Crystal record: Ce2RhCuGe4 (Amm2)

Ce2RhCuGe4 was modelled from La2RhCuGe4 (Amm2) by replacing La by Ce.

How was it computed?
Structure relaxed by PBEsol in the program VASP. Also run on that structure: vdW-DF2 (VASP). Relaxed separately: the machine-learned potential SevenNet-0.

Computing times, on virtual CPUs of a shared Intel Xeon server
Method | k-points | One run
PBEsol (VASP) | 9×8×8 | 14 min on 16 CPUs
vdW-DF2 (VASP) | 9×8×8 | 8.3 min on 8 CPUs
SevenNet-0 | n/a | under 1 s on 1 CPU
One run is the wall time to compute the 8-atom cell from scratch, at fixed geometry with those k-points, plus any analysis of its bands, orbitals and charges, which differs between methods.

vdW-DF2 is the second nonlocal van der Waals functional, made for molecules. The density of states is a broadened average over interpolated bands, and can be 20% or more from the value at the Fermi level itself. The spins were started parallel, and another order may lie lower.

Where are the atoms?
The crystal is orthorhombic (Amm2). Its primitive cell in POSCAR format:
Ce2RhCuGe4
1.0
-4.2625 0 0
0 4.2107 0
0 -2.1054 -8.4119
Cu Ge Rh Ce
1 4 1 2
Direct
0.5 0.4366 0.8733
0 0.3636 0.7273
0 0.65 0.3001
0.5 0.574 0.1479
0.5 0.8632 0.7264
0 0.7919 0.5837
0 0.9996 0.9991
0.5 0.216 0.4319

What is known of its stability?
At 0 K, SevenNet-0 finds a vibration that is very soft or unstable.

What does the calculation predict?
Method | Formation energy (eV/atom) | Spin moment per atom (μB) | Volume per atom (Å³) | Density of states at E_F (states/eV per atom)
PBEsol | −0.696 | 0.04 | 18.87 | 1.80
SevenNet-0 | −0.710 | n/a | 19.69 | n/a
vdW-DF2 | n/a | 0.15 | n/a | 1.60

It has no band gap in PBEsol, and the states at the Fermi level are mainly Ce f. In GPAW, PBEsol gives a density of states at E_F of 2.08 states/eV per atom.